Relaxed structures: NbRu3

The amount of Si in NbRu3 was varied, by putting it in place of one Nb atom in cells of 32 and 16 atoms. In each cell the atoms and the lattice relaxed.

NbRu3 (Pm-3m), relaxed in LDA (VASP):
{"group": "Pm-3m", "cell": {"a": 3.837}, "sites": [["Nb", "1a", 0, 0, 0], ["Ru", "3c", 0, 0.5, 0.5]]}

Si substituting for Nb in NbRu3 (Pm-3m), 12.5% Si, relaxed in r2SCAN (our DFT code):
{"group": "Pm-3m", "cell": {"a": 7.717}, "sites": [["Nb", "1b", 0.5, 0.5, 0.5], ["Nb", "3c", 0, 0.5, 0.5], ["Nb", "3d", 0, 0, 0.5], ["Ru", "12i", 0, 0.2442, 0.2442], ["Ru", "12j", 0.2503, 0.2503, 0.5], ["Si", "1a", 0, 0, 0]]}

Si substituting for Nb in NbRu3 (Pm-3m), 12.5% Si, relaxed in PBEsol (our DFT code):
{"group": "Pm-3m", "cell": {"a": 7.679}, "sites": [["Nb", "1b", 0.5, 0.5, 0.5], ["Nb", "3c", 0, 0.5, 0.5], ["Nb", "3d", 0, 0, 0.5], ["Ru", "12i", 0, 0.2449, 0.2449], ["Ru", "12j", 0.2501, 0.2501, 0.5], ["Si", "1a", 0, 0, 0]]}

Si substituting for Nb in NbRu3 (Pm-3m), 25% Si, relaxed in r2SCAN (our DFT code):
{"group": "Im-3m", "cell": {"a": 7.694}, "sites": [["Nb", "6b", 0, 0, 0.5], ["Ru", "24h", 0, 0.2443, 0.2443], ["Si", "2a", 0, 0, 0]]}

Si substituting for Nb in NbRu3 (Pm-3m), 25% Si, relaxed in PBEsol (our DFT code):
{"group": "Im-3m", "cell": {"a": 7.655}, "sites": [["Nb", "6b", 0, 0, 0.5], ["Ru", "24h", 0, 0.2451, 0.2451], ["Si", "2a", 0, 0, 0]]}

Si substituting for Nb in NbRu3 (Pm-3m), 25% Si, relaxed in LDA (VASP):
{"group": "Im-3m", "cell": {"a": 7.624}, "sites": [["Nb", "6b", 0, 0, 0.5], ["Ru", "24h", 0, 0.2448, 0.2448], ["Si", "2a", 0, 0, 0]]}
